Crystal record: InB5P3Sb3 (P3m1)

This crystal was modelled from InAl5P3Sb3 (P3m1; itself made from AlP by substitution) by replacing Al by B.

How was it computed?
We optimised the atoms and lattice with plane-wave r2SCAN in our DFT code, keeping the symmetry. For comparison we relaxed it with PBEsol (our DFT code) and the machine-learned potential MACE-MPA-0.

Computing times, on virtual CPUs of a shared AMD EPYC server
Method | k-points | One run
r2SCAN (our DFT code) | 9×9×2 | 55 s on 1 CPU
PBEsol (our DFT code) | 9×9×2 | 31 s on 1 CPU
r2SCAN+rVV10 (VASP) | 9×9×2 | not given
MS1 (VASP) | 9×9×2 | not given
HSE06 (our DFT code) | 9×9×2 | 2.1 min on 4 CPUs
MACE-MPA-0 | n/a | under 1 s on 1 CPU
One run is the wall time to compute the 12-atom cell from scratch, at fixed geometry with those k-points, plus any analysis of its bands, orbitals and charges, which differs between methods.

An atom moved by 1.3 Å as the cell relaxed, so its bonds may not be those that it was built with. The cell's proportions changed by 23% as it relaxed. The formation energy's elemental references include orthorhombic P. The density of states is a broadened average over interpolated bands, and can be 20% or more from the value at the Fermi level itself.

What does the calculation predict?
Method | Formation energy (eV/atom) | Volume per atom (Å³) | Bulk modulus (GPa) | Density of states within 0.4 eV of E_F (states/eV per atom)
r2SCAN | 0.069 | 17.17 | n/a | 0.14
PBEsol | 0.097 | 16.61 | n/a | 0.16
MACE-MPA-0 | 0.132 | 17.61 | 60 | n/a

It has no band gap in r2SCAN, and the states at the Fermi level are mainly In p, B p and Sb p. It has none in HSE06 either.

What is known of its stability?
At 0 K, r2SCAN finds no imaginary vibration at the zone centre, though PBEsol finds almost no stiffness against one strain. In r2SCAN it is unstable against its elements.

Where are the atoms?
The crystal is trigonal, P3m1 (No. 156), with a = 3.374 Å, c = 20.895 Å. Its sites are B 1b (1/3, 2/3, 0.2316), 1c (2/3, 1/3, 0.3532), 1a (0, 0, 0.5071), 1b (1/3, 2/3, 0.6286), 1c (2/3, 1/3, 0.7839); P 1c (2/3, 1/3, 0.2609), 1b (1/3, 2/3, 0.5368), 1a (0, 0, 0.8125); In 1a (0, 0, 0.9431); Sb 1b (1/3, 2/3, 0.1206), 1a (0, 0, 0.3977), 1c (2/3, 1/3, 0.6739).